Relaxed structures: MgIn2Se4

One point defect at a time was put into MgIn2Se4: In-on-Mg antisite; In vacancy; Mg interstitial. The perfect cell has 28 atoms. Its lattice was held, and the atoms relaxed.

A neutral In-on-Mg antisite in MgIn2Se4 (Fd-3m), 28-atom cell, relaxed in r2SCAN:
{"group": "P-4m2", "cell": {"a": 8.015, "c": 11.336}, "sites": [["In", "1d", 0, 0, 0.5], ["In", "4j", 0, 0.2504, 0.1217], ["In", "4k", 0.2577, 0.5, 0.3728], ["Mg", "1b", 0.5, 0.5, 0], ["Mg", "2g", 0, 0.5, 0.7513], ["Se", "4j", 0, 0.2352, 0.8804], ["Se", "4j", 0, 0.269, 0.3678], ["Se", "4k", 0.2354, 0.5, 0.1302], ["Se", "4k", 0.2607, 0.5, 0.6176]]}

A neutral In-on-Mg antisite in MgIn2Se4 (Fd-3m), 28-atom cell, relaxed in PBEsol:
{"group": "P-4m2", "cell": {"a": 7.984, "c": 11.291}, "sites": [["In", "1d", 0, 0, 0.5], ["In", "4j", 0, 0.2502, 0.1215], ["In", "4k", 0.2577, 0.5, 0.3733], ["Mg", "1b", 0.5, 0.5, 0], ["Mg", "2g", 0, 0.5, 0.7515], ["Se", "4j", 0, 0.2347, 0.8805], ["Se", "4j", 0, 0.2687, 0.3673], ["Se", "4k", 0.2347, 0.5, 0.1313], ["Se", "4k", 0.261, 0.5, 0.617]]}

A neutral In-on-Mg antisite in MgIn2Se4 (Fd-3m), 28-atom cell, relaxed in r2SCAN+D3(BJ)-ATM:
{"group": "P-4m2", "cell": {"a": 7.982, "c": 11.288}, "sites": [["In", "1d", 0, 0, 0.5], ["In", "4j", 0, 0.2503, 0.1215], ["In", "4k", 0.2579, 0.5, 0.3728], ["Mg", "1b", 0.5, 0.5, 0], ["Mg", "2g", 0, 0.5, 0.7514], ["Se", "4j", 0, 0.2356, 0.8799], ["Se", "4j", 0, 0.2684, 0.3681], ["Se", "4k", 0.2357, 0.5, 0.13], ["Se", "4k", 0.2601, 0.5, 0.6177]]}

A neutral In vacancy in MgIn2Se4 (Fd-3m), 28-atom cell, relaxed in r2SCAN:
{"group": "P2/m", "cell": {"a": 8.015, "b": 8.015, "c": 11.336, "beta": 90.0}, "sites": [["In", "1d", 0.5, 0, 0], ["In", "1f", 0, 0.5, 0.5], ["In", "1h", 0.5, 0.5, 0.5], ["In", "4o", 0.2388, 0.2459, 0.2448], ["Mg", "2m", 0.246, 0, 0.6264], ["Mg", "2n", 0.2632, 0.5, 0.8741], ["Se", "2m", 0.0039, 0, 0.2301], ["Se", "2m", 0.4807, 0, 0.2441], ["Se", "2n", 0.0076, 0.5, 0.2559], ["Se", "2n", 0.4763, 0.5, 0.2601], ["Se", "4o", 0.2478, 0.2627, 0.4913], ["Se", "4o", 0.2565, 0.2383, 0.0037]]}

A neutral In vacancy in MgIn2Se4 (Fd-3m), 28-atom cell, relaxed in PBEsol:
{"group": "P2/m", "cell": {"a": 7.984, "b": 7.984, "c": 11.291, "beta": 90.0}, "sites": [["In", "1d", 0.5, 0, 0], ["In", "1f", 0, 0.5, 0.5], ["In", "1h", 0.5, 0.5, 0.5], ["In", "4o", 0.2344, 0.246, 0.2422], ["Mg", "2m", 0.2471, 0, 0.6269], ["Mg", "2n", 0.2678, 0.5, 0.8775], ["Se", "2m", 0.0029, 0, 0.7766], ["Se", "2m", 0.4761, 0, 0.2435], ["Se", "2n", 0.004, 0.5, 0.2557], ["Se", "2n", 0.4716, 0.5, 0.2587], ["Se", "4o", 0.2476, 0.2628, 0.4895], ["Se", "4o", 0.2481, 0.2318, 0.0009]]}

A neutral In vacancy in MgIn2Se4 (Fd-3m), 28-atom cell, relaxed in r2SCAN+D3(BJ)-ATM:
{"group": "P2/m", "cell": {"a": 7.982, "b": 7.982, "c": 11.288, "beta": 90.0}, "sites": [["In", "1d", 0.5, 0, 0], ["In", "1f", 0, 0.5, 0.5], ["In", "1h", 0.5, 0.5, 0.5], ["In", "4o", 0.2372, 0.246, 0.2438], ["Mg", "2m", 0.2473, 0, 0.6265], ["Mg", "2n", 0.2642, 0.5, 0.8749], ["Se", "2m", 0.0008, 0, 0.2286], ["Se", "2m", 0.4795, 0, 0.2442], ["Se", "2n", 0.0058, 0.5, 0.2556], ["Se", "2n", 0.4755, 0.5, 0.2593], ["Se", "4o", 0.2478, 0.2621, 0.491], ["Se", "4o", 0.2534, 0.2366, 0.0024]]}

A neutral Mg interstitial in MgIn2Se4 (Fd-3m), 28-atom cell, relaxed in r2SCAN:
{"group": "Pmm2", "cell": {"a": 8.015, "b": 8.015, "c": 11.336}, "sites": [["In", "2e", 0.2453, 0, 0.6155], ["In", "2f", 0.2551, 0.5, 0.1163], ["In", "2g", 0, 0.2569, 0.356], ["In", "2h", 0.5, 0.2393, 0.8686], ["Mg", "1a", 0, 0, 0.9964], ["Mg", "1b", 0, 0.5, 0.7786], ["Mg", "1c", 0.5, 0, 0.2469], ["Mg", "2f", 0.2778, 0.5, 0.5848], ["Se", "2e", 0.2285, 0, 0.3697], ["Se", "2e", 0.2605, 0, 0.8638], ["Se", "2f", 0.24, 0.5, 0.3588], ["Se", "2f", 0.2761, 0.5, 0.8741], ["Se", "2g", 0, 0.2693, 0.1164], ["Se", "2g", 0, 0.2717, 0.6148], ["Se", "2h", 0.5, 0.2575, 0.6239], ["Se", "2h", 0.5, 0.261, 0.1112]]}

A neutral Mg interstitial in MgIn2Se4 (Fd-3m), 28-atom cell, relaxed in PBEsol:
{"group": "Pmm2", "cell": {"a": 7.984, "b": 7.984, "c": 11.291}, "sites": [["In", "2e", 0.2451, 0, 0.6144], ["In", "2f", 0.2559, 0.5, 0.1157], ["In", "2g", 0, 0.2602, 0.357], ["In", "2h", 0.5, 0.2374, 0.8679], ["Mg", "1a", 0, 0, 0.9978], ["Mg", "1b", 0, 0.5, 0.7805], ["Mg", "1c", 0.5, 0, 0.2487], ["Mg", "2f", 0.2778, 0.5, 0.5883], ["Se", "2e", 0.2264, 0, 0.3708], ["Se", "2e", 0.2587, 0, 0.8611], ["Se", "2f", 0.2429, 0.5, 0.3597], ["Se", "2f", 0.2794, 0.5, 0.8718], ["Se", "2g", 0, 0.2689, 0.6148], ["Se", "2g", 0, 0.2709, 0.1165], ["Se", "2h", 0.5, 0.253, 0.6229], ["Se", "2h", 0.5, 0.2601, 0.1106]]}

A neutral Mg interstitial in MgIn2Se4 (Fd-3m), 28-atom cell, relaxed in r2SCAN+D3(BJ)-ATM:
{"group": "Pmm2", "cell": {"a": 7.982, "b": 7.982, "c": 11.288}, "sites": [["In", "2e", 0.2452, 0, 0.6152], ["In", "2f", 0.2555, 0.5, 0.1164], ["In", "2g", 0, 0.2575, 0.3565], ["In", "2h", 0.5, 0.2387, 0.8682], ["Mg", "1a", 0, 0, 0.9967], ["Mg", "1b", 0, 0.5, 0.779], ["Mg", "1c", 0.5, 0, 0.2473], ["Mg", "2f", 0.2776, 0.5, 0.586], ["Se", "2e", 0.2285, 0, 0.3696], ["Se", "2e", 0.2595, 0, 0.8635], ["Se", "2f", 0.2417, 0.5, 0.3593], ["Se", "2f", 0.2765, 0.5, 0.8733], ["Se", "2g", 0, 0.2693, 0.1162], ["Se", "2g", 0, 0.2712, 0.6152], ["Se", "2h", 0.5, 0.2567, 0.6228], ["Se", "2h", 0.5, 0.2601, 0.1112]]}
